Zr8Co2NiPt (P422)

Zr8Co2NiPt was built from Zr4CoNi (I422) by replacing 50% of the Ni by Pd in an ordered pattern, then replacing Pd by Pt.

The geometry is from r2SCAN (our DFT code, 500 eV cutoff) under symmetry constraints. Values from the hybrid HSE06 (our DFT code), PBEsol (our DFT code) and the machine-learned potential PET-OMat-S follow a separate relaxation.

Computing times, on virtual CPUs of a shared AMD EPYC server
Method | k-points | One run
r2SCAN (our DFT code) | 6×5×5 | 1.9 min on 1 CPU
PBEsol (our DFT code) | 6×5×5 | 54 s on 1 CPU
MS-PBEl (VASP) | 6×5×5 | not given
r2SCAN (our DFT code, second run) | 6×5×5 | 88 s on 1 CPU
HSE06 (our DFT code) | 6×5×5 | 98 s on 8 CPUs
HSE03 (our DFT code) | 6×5×5 | 86 s on 8 CPUs
PET-OMat-S | n/a | under 1 s on 1 CPU
One run is the wall time to compute the 12-atom cell from scratch, at fixed geometry with those k-points, plus any analysis of its bands, orbitals and charges, which differs between methods.

The properties listed below are for a state with no moment on Co or Ni. HSE06 tends to make a metal's bands too wide and its moments too large, so a GGA is often nearer to measurement. The density of states is a broadened average over interpolated bands, and can be 20% or more from the value at the Fermi level itself.

Tetragonal, P422 (No. 89), with a = 6.446 Å, c = 5.422 Å
Co 1a (0, 0, 0), 1d (1/2, 1/2, 1/2)
Pt 1b (0, 0, 1/2)
Ni 1c (1/2, 1/2, 0)
Zr 8p (0.337, 0.170, 0.244)

At 0 K, r2SCAN finds no imaginary vibration at the zone centre.

Property | r2SCAN | HSE06 | PBEsol | PET-OMat-S
Formation energy (eV/atom) | −0.368 | −0.286 | −0.424 | −0.406
Volume per atom (Å³) | 18.77 | 18.73 | 18.15 | 18.98
Bulk modulus (GPa) | n/a | 118 | 136 | 116
Density of states within 0.4 eV of E_F (states/eV per atom) | 1.16 | 0.85 | 1.20 | n/a
Shear modulus (GPa) | n/a | 17 | 29 | 22
Debye temperature from elasticity (K) | n/a | 183 | 239 | 207
Highest phonon at Γ (cm⁻¹) | 208 | n/a | 212 | 204

It has no band gap in r2SCAN. It has none in HSE06 or HSE03 either.